Tetragonal Fe6NiIrAl8 from first principles

This crystal was built from Fe3PtAl4 (P4/mmm) by replacing 50% of the Pt by Ir in an ordered pattern, then replacing Pt by Ni.

The geometry is from PBEsol (VASP, 450 eV cutoff) under symmetry constraints. Values from the machine-learned potential PET-OMat-S follow a separate relaxation.

Computing times, on virtual CPUs of a shared Intel Xeon server
Method | k-points | One run
PBEsol (VASP) | 6×6×6 | not given
PET-OMat-S | n/a | under 1 s on 1 CPU
PBEsol+DMFT (w2dynamics) | 6×6×6 | 13 min on 16 CPUs
One run is the wall time to compute the 16-atom cell from scratch, at fixed geometry with those k-points, plus any analysis of its bands, orbitals and charges, which differs between methods. DMFT's k-points and times are for primitive cells, which can have fewer atoms, and one run covers its bands and all the iterations of its loop.

In a related crystal, the spin moment per atom still moved on a denser k-mesh. In a related crystal, the magnetocrystalline anisotropy (positive for an easy axis) still moved with levels on about a quarter more k-points along each axis than its usual fine mesh. The anisotropy is the energy with the spins across an axis, as a mean over such directions, less that with them along it. Here that axis is the crystal's main axis of symmetry. It is the spin-orbit part alone, with no dipolar or shape energy, for a perfectly ordered crystal at 0 K, from the magnetic force theorem on a finer k-mesh than the one listed (in the first method, 12×12×12). In tests on 17 metals, PBEsol gave the measured sign for 16, but came within a factor of two for only 10. The spins were started parallel, and another order may lie lower.

The crystal is tetragonal (I4/mmm). Its primitive cell in extended XYZ format, in Å:
16
Lattice="-4.0635 4.0635 0 -4.0635 -4.0635 0 4.0635 0 5.7066" pbc="T T T"
Al -4.086 -2.032 1.391
Al -4.041 2.032 1.391
Al -0.023 2.032 4.315
Al 0.023 -2.032 4.315
Al -6.095 -0.023 1.391
Al -2.032 0.023 1.391
Al 2.032 -0.023 4.315
Al -2.032 0.023 4.315
Fe 0 0 0
Fe -4.063 0 0
Fe 0 0 2.853
Fe -4.063 0 2.853
Fe -2.032 2.032 5.7
Fe -2.032 2.032 0.006
Ir -2.032 -2.032 2.853
Ni -2.032 2.032 2.853

At 0 K, PET-OMat-S finds it unstable, with imaginary vibration at the zone centre (down to 36i cm⁻¹).

Property | Method and value
Formation energy (eV/atom) | PBEsol gives −0.487, PET-OMat-S gives −0.453
Spin moment per atom (μB) | PBEsol gives 0.20
Volume per atom (Å³) | PBEsol gives 11.78, PET-OMat-S gives 12.13
Magnetocrystalline anisotropy (positive for an easy axis), in meV/atom | PBEsol gives −0.021

It has no band gap in PBEsol, and the states at the Fermi level are mainly Fe d. Dynamical mean-field theory (PBEsol+DMFT in w2dynamics; U = 6.6 eV and J = 0.82 eV on Fe d; U = 8.5 eV and J = 0.93 eV on Ni d) describes the paramagnet at 600 K. Such results depend on U and J. The paramagnet is a Fermi liquid. It has a mass enhancement of 1.7 and no large unscreened d moment.